Crystal record: Cu3Ru3Ir2 (P-6m2)

Cu3Ru3Ir2 was modelled from Ru3Ir (P63/mmc) by making a 1 + 1 superlattice of Ru and Cu (0001) planes.

Method
The geometry is from r2SCAN (VASP, 500 eV cutoff) under symmetry constraints. Values from the machine-learned potential PET-OMAD-S follow a separate relaxation.

Computing times, on virtual CPUs of a shared Intel Xeon server
Method | k-points | One run
r2SCAN (VASP) | 9×8×8 | not given
r2SCAN (GPAW) | 9×8×8 | 1.9 min on 8 CPUs
OFR2 (VASP) | 9×8×8 | not given
SCAN (VASP) | 9×8×8 | not given
PET-OMAD-S | n/a | under 1 s on 1 CPU
PBEsol+DMFT (w2dynamics) | 10×10×10 | not given
One run is the wall time to compute the 8-atom cell from scratch, at fixed geometry with those k-points, plus any analysis of its bands, orbitals and charges, which differs between methods. DMFT's k-points and times are for primitive cells, which can have fewer atoms, and one run covers its bands and all the iterations of its loop.

The density of states is a broadened average over interpolated bands, and can be 20% or more from the value at the Fermi level itself.

Structure
Hexagonal, P-6m2 (No. 187), with a = 5.305 Å, c = 4.337 Å
Cu 3k (0.3362, 0.1681, 1/2)
Ru 3j (0.1663, 0.3326, 0)
Ir 1d (1/3, 2/3, 1/2), 1e (2/3, 1/3, 0)

Properties
Method | Formation energy (eV/atom) | Volume per atom (Å³) | Bulk modulus (GPa) | Density of states within 0.4 eV of E_F (states/eV per atom)
r2SCAN | 0.218 | 13.21 | n/a | 1.17
PET-OMAD-S | 0.191 | 12.95 | 262 | n/a

It has no band gap in r2SCAN, and the states at the Fermi level are mainly Ru d and Ir d. Dynamical mean-field theory (PBEsol+DMFT in w2dynamics; U = 9.4 eV and J = 0.98 eV on Cu d; U = 4.7 eV and J = 0.62 eV on Ru d) describes the paramagnet at 600 K. Such results depend on U and J. The paramagnet is a Fermi liquid. It has a mass enhancement of 1.2 and no large unscreened d moment.

Stability
At 0 K, PET-OMAD-S finds no imaginary vibration in a supercell of 64 atoms. In r2SCAN it is unstable against its elements.